Relaxed structures: WMoSe2Te2

Superlattices of WMoSe2Te2 and WMoSe2S2 were built with (0001) interfaces. Each has n planes of Te and then n of S, and n was varied. Each stands free: its atoms and lattice relaxed, so the two kinds of layer share one in-plane lattice. The two pure crystals are given unstrained, in the same structure.

WMoSe2TeS (P3m1), 1 + 1 superlattice, relaxed in rev-vdW-DF2 (VASP):
{"group": "P3m1", "cell": {"a": 3.325, "c": 13.136}, "sites": [["Mo", "1b", "1/3", "2/3", 0.7386], ["S", "1c", "2/3", "1/3", 0.624], ["Se", "1b", "1/3", "2/3", 0.3903], ["Se", "1c", "2/3", "1/3", 0.8667], ["Te", "1b", "1/3", "2/3", 0.1172], ["W", "1c", "2/3", "1/3", 0.2633]]}

WMoSe2TeS (P3m1), 2 + 2 superlattice, relaxed in rev-vdW-DF2 (VASP):
{"group": "P3m1", "cell": {"a": 3.323, "c": 26.306}, "sites": [["Mo", "1b", "1/3", "2/3", 0.3744], ["Mo", "1b", "1/3", "2/3", 0.8767], ["S", "1b", "1/3", "2/3", 0.556], ["S", "1c", "2/3", "1/3", 0.3172], ["Se", "1b", "1/3", "2/3", 0.2007], ["Se", "1b", "1/3", "2/3", 0.6778], ["Se", "1c", "2/3", "1/3", 0.4384], ["Se", "1c", "2/3", "1/3", 0.9397], ["Te", "1b", "1/3", "2/3", 0.0643], ["Te", "1c", "2/3", "1/3", 0.804], ["W", "1c", "2/3", "1/3", 0.1373], ["W", "1c", "2/3", "1/3", 0.6135]]}
